Computed properties of MgIr2Ge2 (Pmmn)

This crystal was derived from MgIr2Sn2 (P-3m1) by relaxing it anew from a structure of space group Pmmn, then replacing Sn by Ge.

r2SCAN: meta-GGA DFT (our DFT code), gave the structure
PBEsol: plane-wave DFT (our DFT code), relaxed for itself
PET-MAD-S 1.6: machine-learned potential, relaxed for itself

Computing times, on virtual CPUs of a shared AMD EPYC server
Method | k-points | One run
r2SCAN (our DFT code) | 8×8×4 | 83 s on 1 CPU
r2SCAN (VASP) | 8×8×4 | not given
PBEsol (our DFT code) | 8×8×4 | 67 s on 1 CPU
MS1 (VASP) | 8×8×4 | not given
r2SCAN+rVV10+SOC (our DFT code) | 8×8×4 | 89 s on 4 CPUs
HSE06 (our DFT code) | 8×8×4 | 84 s on 8 CPUs
PET-MAD-S 1.6 | n/a | under 1 s on 1 CPU
One run is the wall time to compute the 10-atom cell from scratch, at fixed geometry with those k-points, plus any analysis of its bands, orbitals and charges, which differs between methods.

The density of states is a broadened average over interpolated bands, and can be 20% or more from the value at the Fermi level itself.

The crystal is orthorhombic (Pmmn). Its primitive cell in extended XYZ format, in Å:
10
Lattice="3.9473 0 0 0 4.3479 0 0 0 9.5167" pbc="T T T"
Mg 0 0 1.794
Mg 1.974 2.174 7.722
Ge 0 0 4.626
Ge 1.974 2.174 4.89
Ge 0 0 7.971
Ge 1.974 2.174 1.546
Ir 0 2.174 0.064
Ir 1.974 0 9.453
Ir 0 2.174 3.368
Ir 1.974 0 6.148

Property | Method and value
Formation energy (eV/atom) | r2SCAN gives −0.369, PBEsol gives −0.345, PET-MAD-S 1.6 gives −0.365
Volume per atom (Å³) | r2SCAN gives 16.33, PBEsol gives 16.20, PET-MAD-S 1.6 gives 16.35
Bulk modulus (GPa) | PBEsol gives 153, PET-MAD-S 1.6 gives 134
Density of states at E_F (states/eV per atom) | r2SCAN gives 0.29, PBEsol gives 0.32
Shear modulus (GPa) | PBEsol gives 56, PET-MAD-S 1.6 gives 43
Debye temperature from elasticity (K) | PBEsol gives 294, PET-MAD-S 1.6 gives 257
Highest phonon at Γ (cm⁻¹) | PBEsol gives 325, PET-MAD-S 1.6 gives 317

It has no band gap in r2SCAN. It has none in HSE06 either. Local-orbital rev-vdW-DF2 in the program CP2K has no result, as it failed a test of convergence.

At 0 K, PBEsol finds no imaginary vibration at the zone centre.